Relaxed structures: Co4PdNi

Films of Co4PdNi with (11-20) faces were cut to different thicknesses. Each has the bulk's composition, and bare surfaces. The in-plane lattice was held at the bulk's, and all atoms relaxed.

The (11-20) surface of Co4PdNi (P3m1), 3.8 Å film, spin-polarized, relaxed in PBEsol:
18
Lattice="12.1352 0 0 0 4.3868 0 0 0 15.5328" pbc="T T F"
Pd 7.057 3.626 6.353
Ni 9.235 2.249 6.637
Co 0.993 2.28 6.627
Co 4.934 2.259 6.648
Co 3.008 3.557 6.623
Co 11.184 3.588 6.65
Co 1.045 0.037 7.766
Co 4.93 0.053 7.766
Ni 9.189 0.056 7.766
Co 2.958 1.421 7.766
Pd 7.079 1.425 7.766
Co 11.195 1.374 7.766
Ni 9.235 2.249 8.896
Co 0.993 2.28 8.906
Co 4.934 2.259 8.885
Co 3.008 3.557 8.91
Co 11.184 3.588 8.883
Pd 7.057 3.626 9.18

The (11-20) surface of Co4PdNi (P3m1), 3.8 Å film, spin-polarized, relaxed in r2SCAN:
18
Lattice="12.2835 0 0 0 4.415 0 0 0 15.5328" pbc="T T F"
Pd 7.16 3.641 6.316
Co 4.96 2.189 6.581
Ni 9.314 2.236 6.636
Co 1.022 2.32 6.635
Co 11.294 3.631 6.618
Co 3.085 3.661 6.635
Co 1.02 0.028 7.766
Ni 9.313 0.042 7.766
Pd 7.14 1.433 7.766
Co 11.317 1.444 7.766
Co 2.989 1.504 7.766
Co 5.102 4.342 7.766
Ni 9.314 2.236 8.897
Co 1.022 2.32 8.898
Co 11.294 3.631 8.914
Co 3.085 3.661 8.897
Co 4.96 2.189 8.951
Pd 7.16 3.641 9.217

The (11-20) surface of Co4PdNi (P3m1), 5.1 Å film, spin-polarized, relaxed in PBEsol:
24
Lattice="12.1352 0 0 0 4.3868 0 0 0 16.7992" pbc="T T F"
Pd 7.056 3.661 6.264
Co 1.008 2.264 6.729
Co 4.938 2.283 6.711
Ni 9.222 2.263 6.686
Co 2.983 3.547 6.717
Co 11.192 3.556 6.728
Co 4.968 0.029 7.719
Ni 9.189 0.036 7.715
Co 1.008 0.051 7.736
Co 3.012 1.384 7.743
Co 11.156 1.397 7.74
Pd 7.079 1.464 7.7
Co 1.008 2.245 9.064
Co 4.968 2.222 9.08
Ni 9.189 2.229 9.084
Co 3.012 3.577 9.057
Co 11.156 3.591 9.059
Pd 7.079 3.658 9.099
Co 1.008 0.07 10.07
Co 4.938 0.089 10.088
Ni 9.222 0.07 10.113
Co 2.983 1.353 10.082
Co 11.192 1.362 10.071
Pd 7.056 1.468 10.535

The (11-20) surface of Co4PdNi (P3m1), 5.1 Å film, spin-polarized, relaxed in r2SCAN:
24
Lattice="12.2835 0 0 0 4.415 0 0 0 16.7992" pbc="T T F"
Pd 7.149 3.664 6.247
Co 1.022 2.257 6.705
Co 5.01 2.29 6.679
Ni 9.312 2.275 6.7
Co 3.026 3.604 6.695
Co 11.321 3.594 6.706
Co 1.014 0.017 7.725
Co 5.016 0.025 7.698
Ni 9.308 0.038 7.71
Co 3.063 1.442 7.73
Pd 7.156 1.447 7.701
Co 11.305 1.422 7.721
Co 1.014 2.225 9.074
Co 5.016 2.232 9.101
Ni 9.308 2.246 9.089
Co 3.063 3.649 9.07
Co 11.305 3.63 9.078
Pd 7.156 3.654 9.098
Co 1.022 0.049 10.094
Co 5.01 0.083 10.12
Ni 9.312 0.067 10.099
Co 3.026 1.397 10.104
Co 11.321 1.387 10.093
Pd 7.149 1.456 10.552

The (11-20) surface of Co4PdNi (P3m1), 6.3 Å film, spin-polarized, relaxed in PBEsol:
30
Lattice="12.1352 0 0 0 4.3868 0 0 0 18.0656" pbc="T T F"
Pd 7.055 3.635 6.25
Co 1.002 2.242 6.692
Co 4.909 2.258 6.677
Ni 9.245 2.265 6.689
Co 2.974 3.588 6.685
Co 11.205 3.605 6.696
Pd 7.068 1.438 7.624
Co 1.009 0.024 7.786
Co 4.933 0.015 7.751
Ni 9.213 0.042 7.757
Co 2.996 1.427 7.78
Co 11.192 1.42 7.776
Co 0.998 2.208 9.033
Co 4.94 2.173 9.033
Ni 9.227 2.189 9.033
Co 3.018 3.637 9.033
Pd 7.077 3.637 9.033
Co 11.165 3.654 9.033
Co 1.009 0.024 10.279
Co 4.933 0.015 10.315
Ni 9.213 0.042 10.308
Co 2.996 1.427 10.286
Co 11.192 1.42 10.29
Pd 7.068 1.438 10.441
Co 1.002 2.242 11.373
Co 4.909 2.258 11.388
Ni 9.245 2.265 11.377
Co 2.974 3.588 11.38
Co 11.205 3.605 11.369
Pd 7.055 3.635 11.816

The (11-20) surface of Co4PdNi (P3m1), 6.3 Å film, spin-polarized, relaxed in r2SCAN:
30
Lattice="12.2835 0 0 0 4.415 0 0 0 18.0656" pbc="T T F"
Pd 7.154 3.648 6.22
Co 1.022 2.24 6.692
Co 5 2.288 6.662
Ni 9.353 2.255 6.688
Co 3.007 3.646 6.691
Co 11.312 3.634 6.689
Pd 7.161 1.437 7.611
Co 4.991 0.033 7.75
Co 0.999 0.001 7.776
Ni 9.326 0.026 7.756
Co 11.322 1.436 7.768
Co 3.05 1.47 7.768
Co 1.009 2.221 9.033
Co 5.009 2.2 9.033
Ni 9.327 2.187 9.033
Co 3.061 3.663 9.033
Pd 7.162 3.654 9.033
Co 11.288 3.654 9.033
Co 0.999 0.001 10.289
Co 4.991 0.033 10.316
Ni 9.326 0.026 10.31
Co 11.322 1.436 10.298
Co 3.05 1.47 10.297
Pd 7.161 1.437 10.454
Co 1.022 2.24 11.374
Co 5 2.288 11.403
Ni 9.353 2.255 11.378
Co 3.007 3.646 11.374
Co 11.312 3.634 11.376
Pd 7.154 3.648 11.845

The (11-20) surface of Co4PdNi (P3m1), 7.6 Å film, spin-polarized, relaxed in PBEsol:
36
Lattice="12.1352 0 0 0 4.3868 0 0 0 19.332" pbc="T T F"
Pd 7.037 3.628 6.192
Co 1.004 2.244 6.729
Co 4.898 2.254 6.694
Ni 9.239 2.287 6.708
Co 2.967 3.587 6.713
Co 11.211 3.611 6.728
Pd 7.064 1.431 7.588
Co 4.931 0.008 7.733
Co 1.009 0.028 7.809
Ni 9.226 0.055 7.777
Co 2.996 1.425 7.802
Co 11.189 1.435 7.786
Pd 7.075 3.634 8.959
Co 1.005 2.208 9.072
Co 4.939 2.172 9.057
Ni 9.226 2.194 9.062
Co 3.014 3.633 9.063
Co 11.186 3.649 9.065
Co 1.005 0.014 10.26
Ni 9.226 0.001 10.27
Co 3.014 1.439 10.269
Co 11.186 1.456 10.267
Co 4.939 4.366 10.275
Pd 7.075 1.44 10.373
Co 1.009 2.221 11.523
Co 2.996 3.618 11.53
Co 11.189 3.629 11.546
Co 4.931 2.201 11.599
Ni 9.226 2.249 11.555
Pd 7.064 3.624 11.744
Co 1.004 0.051 12.603
Co 4.898 0.06 12.638
Ni 9.239 0.093 12.624
Co 2.967 1.393 12.619
Co 11.211 1.418 12.604
Pd 7.037 1.434 13.14

The (11-20) surface of Co4PdNi (P3m1), 7.6 Å film, spin-polarized, relaxed in r2SCAN:
36
Lattice="12.2835 0 0 0 4.415 0 0 0 19.332" pbc="T T F"
Pd 7.139 3.644 6.151
Co 1.025 2.233 6.722
Co 4.997 2.286 6.672
Ni 9.335 2.275 6.695
Co 3.01 3.644 6.705
Co 11.319 3.624 6.719
Pd 7.152 1.43 7.573
Co 4.996 0.029 7.727
Ni 9.336 0.049 7.773
Co 11.323 1.439 7.763
Co 3.051 1.475 7.776
Co 1.004 4.41 7.777
Pd 7.16 3.651 8.948
Co 0.998 2.211 9.066
Co 4.996 2.206 9.065
Ni 9.33 2.202 9.051
Co 3.062 3.676 9.059
Co 11.32 3.668 9.074
Co 0.998 0.003 10.266
Co 3.062 1.468 10.273
Co 11.32 1.46 10.258
Co 4.996 4.414 10.267
Ni 9.33 4.41 10.281
Pd 7.16 1.443 10.384
Co 1.004 2.202 11.555
Co 4.996 2.236 11.605
Ni 9.336 2.256 11.559
Co 11.323 3.646 11.569
Co 3.051 3.683 11.555
Pd 7.152 3.637 11.759
Co 1.025 0.026 12.61
Ni 9.335 0.068 12.637
Co 3.01 1.436 12.627
Co 11.319 1.416 12.613
Co 4.997 0.078 12.66
Pd 7.139 1.436 13.181
